Relaxed structures: RuSi

One point defect at a time was put into RuSi: Si vacancy; Ru vacancy; Si-on-Ru antisite. The perfect cell has 32 atoms. Its lattice was held, and the atoms relaxed.

RuSi (P213), relaxed in LDA:
{"group": "P2_13", "cell": {"a": 4.664}, "sites": [["Ru", "4a", 0.1194, 0.8806, 0.3806], ["Si", "4a", 0.0881, 0.4119, 0.5881]]}

A neutral Si vacancy in RuSi (P213), 32-atom cell, relaxed in LDA:
{"group": "R3", "cell": {"a": 13.191, "c": 8.078}, "sites": [["Ru", "3a", 0, 0, 0.1389], ["Ru", "9b", 0.0006, 0.4988, 0.1308], ["Ru", "9b", 0.0407, 0.7043, 0.9591], ["Ru", "9b", 0.0459, 0.2079, 0.9571], ["Ru", "9b", 0.1255, 0.0073, 0.6219], ["Ru", "9b", 0.1628, 0.4547, 0.9565], ["Si", "9b", 0.0243, 0.3896, 0.3859], ["Si", "9b", 0.0248, 0.8886, 0.3847], ["Si", "9b", 0.029, 0.8143, 0.7266], ["Si", "9b", 0.1655, 0.832, 0.173], ["Si", "9b", 0.1891, 0.1376, 0.0454]]}

A neutral Ru vacancy in RuSi (P213), 32-atom cell, relaxed in LDA:
{"group": "R3", "cell": {"a": 13.191, "c": 8.078}, "sites": [["Ru", "9b", 0.0415, 0.7072, 0.9586], ["Ru", "9b", 0.0446, 0.2008, 0.9516], ["Ru", "9b", 0.1257, 0.0034, 0.6234], ["Ru", "9b", 0.165, 0.4572, 0.9578], ["Ru", "9b", 0.1651, 0.3336, 0.4627], ["Si", "3a", 0, 0, 0.8582], ["Si", "9b", 0.0026, 0.5001, 0.8377], ["Si", "9b", 0.0206, 0.3871, 0.3875], ["Si", "9b", 0.0251, 0.8891, 0.3846], ["Si", "9b", 0.029, 0.8085, 0.7189], ["Si", "9b", 0.1826, 0.1357, 0.0543]]}

A neutral Si-on-Ru antisite in RuSi (P213), 32-atom cell, relaxed in LDA:
{"group": "R3", "cell": {"a": 13.191, "c": 8.078}, "sites": [["Ru", "9b", 0.0443, 0.7014, 0.954], ["Ru", "9b", 0.0485, 0.203, 0.9525], ["Ru", "9b", 0.1278, 0.0043, 0.6229], ["Ru", "9b", 0.1637, 0.3372, 0.4645], ["Ru", "9b", 0.1744, 0.4711, 0.9468], ["Si", "3a", 0, 0, 0.1757], ["Si", "3a", 0, 0, 0.8439], ["Si", "9b", 0.0194, 0.3872, 0.388], ["Si", "9b", 0.0242, 0.8775, 0.4037], ["Si", "9b", 0.0287, 0.8083, 0.7218], ["Si", "9b", 0.1668, 0.3367, 0.1667], ["Si", "9b", 0.1885, 0.7197, 0.7058]]}
